Relaxed structures: AuAlS2

The crystal structure of AuAlS2 was changed from R-3m to Ibam or Pccm. The composition was held, and the atoms and the lattice relaxed within each structure's symmetry.

AuAlS2 (R-3m), relaxed in r2SCAN+D3(BJ) (VASP):
{"group": "R-3m", "cell": {"a": 3.508, "c": 21.375}, "sites": [["Al", "3b", 0, 0, 0.5], ["Au", "3a", 0, 0, 0], ["S", "6c", 0, 0, 0.1072]]}

AuAlS2 (R-3m), relaxed in rev-vdW-DF2 (VASP):
{"group": "R-3m", "cell": {"a": 3.533, "c": 21.517}, "sites": [["Al", "3b", 0, 0, 0.5], ["Au", "3a", 0, 0, 0], ["S", "6c", 0, 0, 0.1073]]}

AuAlS2 (R-3m), relaxed in r2SCAN+D4 (VASP):
{"group": "R-3m", "cell": {"a": 3.516, "c": 21.386}, "sites": [["Al", "3b", 0, 0, 0.5], ["Au", "3a", 0, 0, 0], ["S", "6c", 0, 0, 0.1073]]}

AuAlS2 (Ibam), relaxed in r2SCAN+D3(BJ) (VASP):
{"group": "Ibam", "cell": {"a": 6.343, "b": 8.953, "c": 5.98}, "sites": [["Al", "4b", 0, 0.5, 0.25], ["Au", "4c", 0, 0, 0], ["S", "8j", 0.1874, 0.3622, 0]]}

AuAlS2 (Pccm), relaxed in rev-vdW-DF2 (VASP):
{"group": "Pccm", "cell": {"a": 4.512, "b": 6.503, "c": 6.027}, "sites": [["Al", "2g", 0, 0.5, 0.25], ["Au", "2a", 0, 0, 0], ["S", "4q", 0.2669, 0.3079, 0]]}

AuAlS2 (Pccm), relaxed in r2SCAN+D4 (VASP):
{"group": "Pccm", "cell": {"a": 4.608, "b": 6.471, "c": 5.987}, "sites": [["Al", "2g", 0, 0.5, 0.25], ["Au", "2a", 0, 0, 0], ["S", "4q", 0.258, 0.3083, 0]]}
